Computed properties of PbCdSn2Se4 (P-1)

PbCdSn2Se4 was built from PbCdSn2Se4 (P2/m) by rearranging the Cd and Sn atoms into a pattern of space group P-1.

Method
We optimised the atoms and lattice with plane-wave r2SCAN in VASP, keeping the symmetry. For comparison we relaxed it with PBEsol (VASP) and the machine-learned potential PET-MAD-S 1.6.

Computing times, on virtual CPUs of a shared Intel Xeon server
Method | k-points | One run
r2SCAN (VASP) | 4×4×4 | not given
r2SCAN (GPAW) | 4×4×4 | 34 min on 8 CPUs
PBEsol (VASP) | 4×4×4 | not given
HSE06 (VASP) | 2×2×2 | not given
PET-MAD-S 1.6 | n/a | under 1 s on 1 CPU
One run is the wall time to compute the 16-atom cell from scratch, at fixed geometry with those k-points, plus any analysis of its bands, orbitals and charges, which differs between methods.

Structure
Triclinic, P-1 (No. 2), with a = 8.447 Å, b = 8.450 Å, c = 8.450 Å, α = 60.2°, β = 60.1°, γ = 60.1°
Se 2i (0.247, 0.753, 0.263), 2i (0.257, 0.252, 0.742), 2i (0.750, 0.244, 0.267), 2i (0.245, 0.240, 0.260)
Cd 1h (1/2, 1/2, 1/2), 1b (0, 0, 1/2)
Sn 1g (0, 1/2, 1/2), 1a (0, 0, 0), 1d (1/2, 0, 0), 1f (1/2, 0, 1/2)
Pb 1c (0, 1/2, 0), 1e (1/2, 1/2, 0)

Cd has 6 Se at 2.89 to 2.94 Å; Sn has 6 Se at 2.96 to 3.06 Å; Pb has 6 Se at 3.02 to 3.09 Å.

Stability
At 0 K, PET-MAD-S 1.6 finds it unstable, with imaginary vibration at the zone centre (down to 52i cm⁻¹). In r2SCAN another ordering, of space group Cmmm, lies 7 meV/atom lower.

Properties
Property | r2SCAN | PBEsol | PET-MAD-S 1.6
Formation energy (eV/atom) | −0.522 | −0.463 | −0.531
Volume per atom (Å³) | 26.73 | 25.85 | 26.76
Bulk modulus (GPa) | n/a | n/a | 52

It has no band gap in r2SCAN.